Relaxed structures: HfPtSi2

Films of HfPtSi2 with (010) faces were cut to different thicknesses. Each has the bulk's composition, and bare surfaces. Indices refer to the conventional cell of the ordered crystal (Pmn21). The in-plane lattice was held at the bulk's, and all atoms relaxed.

The (010) surface of HfPtSi2 (Pmn21), 5.7 Å film, relaxed in PBEsol:
8
Lattice="5.2411 0 0 0 4.0757 0 0 0 17.6737" pbc="T T F"
Si 4.12 2.038 6.222
Hf 1.373 2.038 7.266
Pt 3.428 0 7.529
Si 4.182 2.038 8.63
Si 1.562 0 9.043
Pt 0.807 2.038 10.145
Hf 3.994 0 10.407
Si 1.499 0 11.451

The (010) surface of HfPtSi2 (Pmn21), 11.4 Å film, relaxed in PBEsol:
16
Lattice="5.2411 0 0 0 4.0757 0 0 0 23.3774" pbc="T T F"
Si 3.417 2.038 6.506
Hf 0.759 2.038 6.865
Pt 4.38 0 7.859
Si 2.035 0 8.072
Si 4.473 2.038 9.307
Pt 1.714 2.038 9.576
Si 0.775 0 10.565
Hf 3.412 0 10.943
Hf 0.792 2.038 12.434
Si 3.395 2.038 12.813
Pt 4.334 0 13.801
Si 1.853 0 14.07
Si 4.655 2.038 15.305
Pt 1.759 2.038 15.519
Hf 3.38 0 16.513
Si 0.797 0 16.871

The (010) surface of HfPtSi2 (Pmn21), 17.1 Å film, relaxed in PBEsol:
24
Lattice="5.2411 0 0 0 4.0757 0 0 0 29.0812" pbc="T T F"
Si 3.494 2.038 6.594
Hf 0.821 2.038 6.932
Pt 4.492 0 8.021
Si 2.137 0 8.068
Si 4.423 2.038 9.466
Pt 1.773 2.038 9.593
Si 0.649 0 10.409
Hf 3.296 0 11.121
Hf 0.692 2.038 12.286
Si 3.321 2.038 12.965
Si 1.894 0 13.696
Pt 4.455 0 13.912
Pt 1.835 2.038 15.169
Si 4.515 2.038 15.385
Si 0.7 0 16.117
Hf 3.313 0 16.795
Hf 0.675 2.038 17.96
Si 3.269 2.038 18.672
Pt 4.394 0 19.488
Si 1.803 0 19.615
Si 4.757 2.038 21.014
Pt 1.872 2.038 21.06
Hf 3.442 0 22.149
Si 0.873 0 22.488

The (010) surface of HfPtSi2 (Pmn21), 22.8 Å film, relaxed in PBEsol:
32
Lattice="5.2411 0 0 0 4.0757 0 0 0 34.785" pbc="T T F"
Si 3.53 2.038 6.597
Hf 0.857 2.038 6.939
Pt 4.531 0 8.033
Si 2.173 0 8.071
Si 4.435 2.038 9.48
Pt 1.805 2.038 9.601
Si 0.65 0 10.387
Hf 3.297 0 11.14
Hf 0.687 2.038 12.267
Si 3.32 2.038 12.991
Si 1.885 0 13.675
Pt 4.47 0 13.927
Pt 1.846 2.038 15.154
Si 4.478 2.038 15.4
Si 0.677 0 16.081
Hf 3.288 0 16.87
Hf 0.668 2.038 17.915
Si 3.298 2.038 18.704
Si 1.857 0 19.385
Pt 4.467 0 19.631
Pt 1.849 2.038 20.858
Si 4.506 2.038 21.11
Si 0.7 0 21.794
Hf 3.307 0 22.518
Hf 0.676 2.038 23.645
Si 3.27 2.038 24.398
Pt 4.425 0 25.184
Si 1.815 0 25.305
Si 4.794 2.038 26.714
Pt 1.91 2.038 26.752
Hf 3.477 0 27.846
Si 0.91 0 28.188
